Crystal record: MgNiAl2 (Cmcm)

MgNiAl2 was built from ScNiAl2 (Cmcm) by replacing Sc by Mg.

Method
The geometry is from r2SCAN (VASP, 450 eV cutoff) under symmetry constraints. Values from the machine-learned potential PET-OMAD-S follow a separate relaxation.

Computing times, on virtual CPUs of a shared Intel Xeon server
Method | k-points | One run
r2SCAN (VASP) | 10×10×6 | not given
PET-OMAD-S | n/a | under 1 s on 1 CPU
PBEsol+DMFT (w2dynamics) | 10×10×6 | 7.4 min on 8 CPUs
One run is the wall time to compute the 8-atom cell from scratch, at fixed geometry with those k-points, plus any analysis of its bands, orbitals and charges, which differs between methods. DMFT's k-points and times are for primitive cells, which can have fewer atoms, and one run covers its bands and all the iterations of its loop.

The properties listed below are for a state with no moment on Ni. The thermal expansion is from quasi-harmonic theory to first order, for the perfect crystal. Against 74 measured crystals, r2SCAN's mean coefficient was typically 10% off, and one time in ten 30% or more. PBEsol's was no worse, at 9% and 21%. The phonons were computed in supercells, with k-meshes of their own and a smearing of 0.3 eV. The learned potential's expansion is only a rough guide: typically 10% off PBEsol's, and at times a third or more. A metal's electrons add a small part, which the learned potential leaves out. The heat capacity is that of harmonic phonons and any free electrons at the static lattice, with the work of expansion. Against 65 measured crystals, the heat capacity in r2SCAN or PBEsol was typically 1.5% off, and one time in ten 5% or more.

Structure
data_MgNiAl2
_symmetry_space_group_name_H-M 'Cmcm'
_symmetry_Int_Tables_number 63
_cell_length_a 3.884
_cell_length_b 9.027
_cell_length_c 7.066
_cell_angle_alpha 90
_cell_angle_beta 90
_cell_angle_gamma 90
loop_
_atom_site_label
_atom_site_fract_x
_atom_site_fract_y
_atom_site_fract_z
Al1 0 0.6515 0.0572
Mg1 0 0.0608 0.75
Ni1 0 0.2236 0.25

Properties
Property | r2SCAN | PET-OMAD-S
Formation energy (eV/atom) | −0.378 | n/a
Volume per atom (Å³) | 15.48 | 15.49
Mean linear thermal expansion coefficient at 300 K (10⁻⁶/K) | 12.65 | 14.18
Heat capacity at constant pressure at 300 K (J/(K·mol of atoms)) | 23.0 | 23.0

It has no band gap in r2SCAN, and the states at the Fermi level are mainly Ni d and Al p. Dynamical mean-field theory (PBEsol+DMFT in w2dynamics; U = 8.5 eV and J = 0.93 eV on Ni d) describes the paramagnet at 600 K. Such results depend on U and J. The paramagnet is a Fermi liquid. It has a mass enhancement of 1.1 and no large unscreened d moment.

Stability
At 0 K, r2SCAN finds no imaginary vibration at the zone centre.